Relaxed structures: ZrGeTe4

One point defect at a time was put into ZrGeTe4: Zr vacancy; Ge-on-Zr antisite; Te vacancy (site 1 of 4). The perfect cell has 36 atoms. Its lattice was held, and the atoms relaxed.

A neutral Zr vacancy in ZrGeTe4 (Cmc21), 36-atom cell, relaxed in r2SCAN:
35
Lattice="6.0512 8.3835 0 -6.0512 8.3835 0 0 0 11.1549" pbc="T T T"
Te 0.025 10.481 0.006
Te 4.009 10.481 0.006
Te -4.034 10.465 0.119
Te -0.179 4.781 2.163
Te 2.017 13.103 2.175
Te -1.838 13.165 2.163
Te 0.004 0.583 2.685
Te 2.017 8.786 2.728
Te -2.021 8.967 2.685
Zr 0.017 11.025 3.02
Zr 4.018 11.026 3.02
Te -0.027 1.822 5.056
Te 2.017 10.103 5.103
Te -1.99 10.206 5.056
Ge -2.025 4.539 5.202
Ge 0.008 12.922 5.202
Ge 2.017 4.222 5.299
Te 0.065 6.17 5.606
Te 3.969 6.17 5.606
Te -4.034 6.314 5.586
Te -2.03 3.722 7.771
Te 0.013 12.106 7.771
Te 2.017 3.622 7.934
Te -2.012 7.917 8.204
Te -0.005 16.3 8.204
Te 2.017 7.897 8.289
Zr 0.014 5.713 8.641
Zr 4.02 5.713 8.641
Zr -4.034 5.782 8.611
Te 2.017 6.627 10.703
Te -1.972 6.664 10.653
Te -0.045 15.048 10.653
Ge 2.017 12.254 10.765
Ge -0.009 3.85 10.855
Ge -2.008 12.233 10.855

A neutral Zr vacancy in ZrGeTe4 (Cmc21), 36-atom cell, relaxed in PBE:
35
Lattice="6.0519 8.5988 0 -6.0519 8.5988 0 0 0 11.1331" pbc="T T T"
Te 0.04 10.775 0.003
Te 3.994 10.775 0.003
Te -4.035 10.702 0.185
Te -0.283 4.956 2.152
Te 2.017 13.442 2.215
Te -1.735 13.555 2.152
Te 0.063 0.767 2.603
Te -2.08 9.366 2.603
Te 2.017 9.095 2.703
Zr 0.036 11.333 3.01
Zr 3.999 11.333 3.01
Te -0.058 1.917 5.054
Te 2.017 10.427 5.107
Te -1.959 10.516 5.054
Ge 2.017 4.256 5.228
Ge -2.023 4.639 5.179
Ge 0.005 13.238 5.179
Te 0.075 6.299 5.608
Te 3.96 6.299 5.608
Te -4.035 6.454 5.591
Te -2.03 3.821 7.783
Te 0.013 12.42 7.783
Te 2.017 3.73 7.934
Te -2.02 8.018 8.171
Te 0.003 16.616 8.171
Te 2.017 8.012 8.265
Zr 0.021 5.831 8.615
Zr 4.014 5.831 8.615
Zr -4.035 5.907 8.606
Te 2.017 6.714 10.704
Te -1.943 6.757 10.669
Ge 2.017 12.601 10.745
Te -0.074 15.355 10.669
Ge -0.007 3.946 10.828
Ge -2.01 12.545 10.828

A neutral Ge-on-Zr antisite in ZrGeTe4 (Cmc21), 36-atom cell, relaxed in r2SCAN:
36
Lattice="6.0512 8.3835 0 -6.0512 8.3835 0 0 0 11.1549" pbc="T T T"
Te 0.018 10.461 0.031
Te 4.016 10.461 0.031
Te -0.075 4.697 2.147
Te -1.942 13.081 2.147
Te 2.017 13.066 2.201
Ge 2.017 2.814 2.459
Te 2.017 8.809 2.752
Te 0.098 0.688 2.876
Te -2.115 9.071 2.876
Zr 0.049 11.026 3.101
Zr 3.986 11.026 3.101
Te 2.017 10.138 5.135
Ge -2.052 4.571 5.216
Ge 0.035 12.955 5.216
Te -0.206 1.81 5.311
Ge 2.017 4.003 5.283
Te -1.811 10.194 5.311
Te 0.109 6.088 5.544
Te 3.925 6.088 5.544
Te -4.034 6.351 5.608
Te -2.045 3.74 7.78
Te 0.028 12.124 7.78
Te 2.017 3.668 7.925
Te -1.988 7.928 8.233
Te 2.017 7.91 8.248
Te -0.029 16.311 8.233
Zr 0.009 5.736 8.605
Zr 4.025 5.736 8.605
Zr -4.034 5.791 8.64
Te -1.994 6.642 10.665
Te 2.017 6.628 10.66
Te -0.023 15.025 10.665
Ge -0.074 3.853 10.759
Ge -1.943 12.236 10.759
Ge 2.017 12.222 10.793
Te -4.034 10.474 11.007

A neutral Ge-on-Zr antisite in ZrGeTe4 (Cmc21), 36-atom cell, relaxed in PBE:
36
Lattice="6.0519 8.5988 0 -6.0519 8.5988 0 0 0 11.1331" pbc="T T T"
Te 0.025 10.751 0.033
Te 4.01 10.751 0.033
Te -0.095 4.804 2.162
Te -1.923 13.403 2.162
Te 2.017 13.407 2.222
Ge -4.035 11.446 2.429
Te 2.017 9.121 2.745
Te 0.073 0.764 2.86
Te -2.09 9.363 2.86
Zr 0.055 11.339 3.085
Zr 3.98 11.339 3.085
Te 2.017 10.475 5.147
Ge 2.017 4.139 5.224
Ge -2.047 4.682 5.187
Ge 0.03 13.281 5.187
Te -0.225 1.935 5.313
Te -1.793 10.534 5.313
Te 0.099 6.262 5.554
Te 3.935 6.262 5.554
Te -4.035 6.5 5.605
Te -2.042 3.84 7.787
Te 0.024 12.439 7.787
Te 2.017 3.801 7.907
Te -1.996 8.039 8.201
Te 2.017 8.039 8.239
Te -0.022 16.638 8.201
Zr -4.035 5.91 8.621
Zr 0.009 5.865 8.585
Zr 4.026 5.865 8.585
Ge -0.064 3.946 10.725
Te -1.987 6.738 10.669
Te 2.017 6.726 10.667
Ge -1.953 12.544 10.725
Te -0.03 15.337 10.669
Ge 2.017 12.55 10.76
Te -4.035 10.724 10.927

A neutral Te vacancy (site 1 of 4) in ZrGeTe4 (Cmc21), 36-atom cell, relaxed in r2SCAN:
35
Lattice="6.0512 8.3835 0 -6.0512 8.3835 0 0 0 11.1549" pbc="T T T"
Te -4.034 10.474 0.018
Te -0.014 10.492 0.037
Te 4.048 10.492 0.037
Te 0.011 4.649 2.217
Te -2.028 13.033 2.217
Te 2.017 13.038 2.241
Te -0.009 0.446 2.718
Te -2.008 8.83 2.718
Te 2.017 8.861 2.683
Zr -4.034 10.998 3.061
Zr -0.009 11.017 3.077
Zr 4.043 11.017 3.077
Te 0.009 1.74 5.121
Te -2.026 10.124 5.121
Te 2.017 10.113 5.11
Ge 2.017 4.529 5.195
Ge -2.013 4.56 5.275
Ge -0.004 12.943 5.275
Te -4.034 6.304 5.641
Te 0.046 6.313 5.631
Te 3.988 6.313 5.631
Te -2.073 3.669 7.824
Te 2.017 3.697 7.754
Te 0.056 12.053 7.824
Te -1.953 7.934 8.307
Te -0.064 16.318 8.307
Zr -0.061 5.681 8.593
Zr 4.095 5.682 8.593
Zr -4.034 5.771 8.665
Te 2.017 6.95 10.048
Te -2.008 6.604 10.689
Te -0.009 14.988 10.689
Ge 0.023 3.855 10.805
Ge -2.04 12.239 10.805
Ge 2.017 12.22 10.816

A neutral Te vacancy (site 1 of 4) in ZrGeTe4 (Cmc21), 36-atom cell, relaxed in PBE:
35
Lattice="6.0519 8.5988 0 -6.0519 8.5988 0 0 0 11.1331" pbc="T T T"
Te -4.035 10.766 0.007
Te -0.011 10.781 0.037
Te 4.045 10.781 0.037
Te 0.007 4.755 2.23
Te -2.024 13.354 2.23
Te 2.017 13.365 2.266
Te -0.01 0.55 2.693
Te -2.008 9.149 2.693
Te 2.017 9.182 2.678
Zr -4.035 11.307 3.044
Zr -0.011 11.329 3.07
Zr 4.045 11.329 3.07
Te 0.015 1.85 5.127
Te -2.033 10.449 5.127
Te 2.017 10.457 5.125
Ge 2.017 4.64 5.159
Ge -2.011 4.667 5.254
Ge -0.006 13.266 5.254
Te -4.035 6.441 5.626
Te 0.046 6.456 5.609
Te 3.988 6.456 5.609
Te 2.017 3.801 7.75
Te -2.077 3.769 7.837
Te 0.06 12.367 7.837
Te -1.955 8.046 8.274
Te -0.062 16.645 8.274
Zr -0.069 5.796 8.557
Zr -4.035 5.892 8.643
Zr -1.948 14.395 8.557
Te 2.017 6.995 10.081
Te -2.006 6.7 10.682
Te -0.011 15.298 10.682
Ge 0.022 3.963 10.761
Ge 2.017 12.542 10.783
Ge -2.039 12.562 10.761
